Relaxed structures: Ni2B

In Ni2B, every Ni atom was replaced by Pd or Pt. Each began in the structure of Ni2B, and the atoms and the lattice relaxed within its symmetry.

Ni2B (C2/m), relaxed in PBEsol:
{"group": "C2/m", "cell": {"a": 7.651, "b": 2.95, "c": 5.551, "beta": 123.71}, "sites": [["B", "4i", 0.1323, 0.5, 0.6702], ["Ni", "4i", 0.0824, 0, 0.3622], ["Ni", "4i", 0.1784, 0.5, 0.0903]]}

Pd2B (C2/m), relaxed in r2SCAN:
{"group": "C2/m", "cell": {"a": 8.951, "b": 3.032, "c": 6.59, "beta": 126.32}, "sites": [["B", "4i", 0.1237, 0.5, 0.6585], ["Pd", "4i", 0.0751, 0, 0.3655], ["Pd", "4i", 0.1856, 0.5, 0.1083]]}

Pd2B (C2/m), relaxed in PBEsol:
{"group": "C2/m", "cell": {"a": 8.925, "b": 3.02, "c": 6.468, "beta": 126.1}, "sites": [["B", "4i", 0.1226, 0.5, 0.6636], ["Pd", "4i", 0.076, 0, 0.3656], ["Pd", "4i", 0.1837, 0.5, 0.1046]]}

Pd2B (C2/m), held on the lattice of Ni2B, relaxed in r2SCAN:
{"group": "C2/m", "cell": {"a": 7.665, "b": 2.953, "c": 5.575, "beta": 123.82}, "sites": [["B", "4i", 0.1239, 0.5, 0.6595], ["Pd", "4i", 0.0818, 0, 0.3543], ["Pd", "4i", 0.1807, 0.5, 0.0962]]}

Pd2B (C2/m), held on the lattice of Ni2B, relaxed in PBEsol:
{"group": "C2/m", "cell": {"a": 7.651, "b": 2.95, "c": 5.551, "beta": 123.71}, "sites": [["B", "4i", 0.1242, 0.5, 0.6601], ["Pd", "4i", 0.0816, 0, 0.3542], ["Pd", "4i", 0.1805, 0.5, 0.096]]}
